Al4SeS3 (Pm)

This crystal was modelled from In4SeS3 (Pm; itself made from InS by substitution) by replacing In by Al.

VASP relaxed the cell in PBEsol, with PBE PAW potentials (Al, S, Se), a 450 eV cutoff, Gaussian smearing of 0.02 eV. That geometry also served for G0W0@PBEsol (VASP). A copy was also relaxed with the machine-learned potential PET-OMat-S.

Computing times, on virtual CPUs of a shared server
Method | k-points | One run
PBEsol (VASP) | 6×7×3 | not given
HSE06@PBE (GPAW) | 3×4×2 | 57 s on 2 CPUs
G0W0@PBEsol (VASP) | 3×3×1 | not given
PET-OMat-S | n/a | under 1 s on 1 CPU
One run is the wall time to compute the 8-atom cell from scratch, at fixed geometry with those k-points, plus any analysis of its bands, orbitals and charges, which differs between methods.

An atom moved by 0.8 Å as the cell relaxed, so its bonds may not be those that it was built with. The cell's proportions changed by 42% as it relaxed. The G0W0@PBEsol k-mesh misses a band edge, which was reached by a step of 0.41 eV along the PBEsol bands. The formation energy's elemental references include the S8 molecule. In PBEsol, the conduction edge lies off the points of symmetry and was only roughly located, which at times puts the electron mass 10% or more off.

Property | Method and value
Band gap (eV) | PBEsol gives 1.66, G0W0@PBEsol gives 2.72
Formation energy (eV/atom) | PBEsol gives −0.751, PET-OMat-S gives −0.780
Volume per atom (Å³) | PBEsol gives 23.46, PET-OMat-S gives 24.52
Bulk modulus (GPa) | PET-OMat-S gives 31
Harmonic-mean electron mass (m_e) | PBEsol gives 0.940

In PBEsol the gap is indirect; the valence edge is mainly S p and Al p.

At 0 K, PET-OMat-S finds no imaginary vibration in a supercell of 64 atoms.

data_Al4SeS3
_symmetry_space_group_name_H-M 'Pm'
_symmetry_Int_Tables_number 6
_cell_length_a 5.487
_cell_length_b 3.649
_cell_length_c 9.375
_cell_angle_alpha 90
_cell_angle_beta 90.71
_cell_angle_gamma 90
loop_
_atom_site_label
_atom_site_fract_x
_atom_site_fract_y
_atom_site_fract_z
S1 0.3365 0.5 0.1731
S2 0.6563 0.5 0.8392
S3 0.8367 0 0.3255
Se1 0.1452 0 0.6558
Al1 0.5952 0.5 0.3707
Al2 0.4303 0.5 0.6296
Al3 0.0904 0 0.131
Al4 0.9094 0 0.8751